Relaxed structures: Au2InSn

Films of Au2InSn with (11-20) faces were cut to different thicknesses. Each has the bulk's composition, and bare surfaces. Indices refer to the conventional cell of the ordered crystal (R3m). The in-plane lattice was held at the bulk's, and all atoms relaxed.

Au2InSn (R3m), relaxed in PBEsol:
{"group": "R3m", "cell": {"a": 3.913, "c": 20.287}, "sites": [["Au", "3a", 0, 0, 0.0005], ["Au", "3a", 0, 0, 0.1651], ["In", "3a", 0, 0, 0.4149], ["Sn", "3a", 0, 0, 0.5845]]}

The (11-20) surface of Au2InSn (R3m), 4.0 Å film, relaxed in PBEsol:
8
Lattice="7.1316 0.0663 0 -2.2051 6.4064 0 0 0 14.9778" pbc="T T F"
In 5.274 0.678 5.904
Sn -0.323 5.883 6.715
Au 5.706 3.335 6.821
Au 3.163 2.026 7.137
Au 2.06 5.229 7.841
Au 6.809 0.132 8.157
Sn 0.78 2.68 8.263
In 4.172 3.881 9.073

The (11-20) surface of Au2InSn (R3m), 5.9 Å film, relaxed in PBEsol:
12
Lattice="7.1316 0.0663 0 -2.2051 6.4064 0 0 0 16.9555" pbc="T T F"
In 5.255 0.779 6.404
Au -1.1 3.297 6.521
Au 2.821 1.982 6.73
Sn -0.264 5.831 6.843
Sn 0.776 2.704 8.478
In 4.125 3.695 8.478
Au 1.96 5.459 8.478
Au 4.707 6.407 8.478
Sn -0.264 5.831 10.113
Au 2.821 1.982 10.225
Au -1.1 3.297 10.435
In 5.255 0.779 10.551

The (11-20) surface of Au2InSn (R3m), 7.9 Å film, relaxed in PBEsol:
16
Lattice="7.1316 0.0663 0 -2.2051 6.4064 0 0 0 18.9333" pbc="T T F"
In 5.67 0.36 6.802
Au 5.381 3.137 6.833
Sn -0.791 5.697 6.765
Sn 0.887 2.8 7.335
Au 3.252 1.578 7.73
Au 1.485 5.308 8.391
In 4.014 4.329 8.939
Au 0.612 0.568 9.164
Au -0.49 3.771 9.769
In 5.116 1.125 9.994
Au 2.588 2.105 10.542
Au 2.149 4.781 11.204
Sn -0.216 6.004 11.598
In 4.567 3.564 12.131
Au 4.278 6.341 12.101
Sn 0.312 2.494 12.169
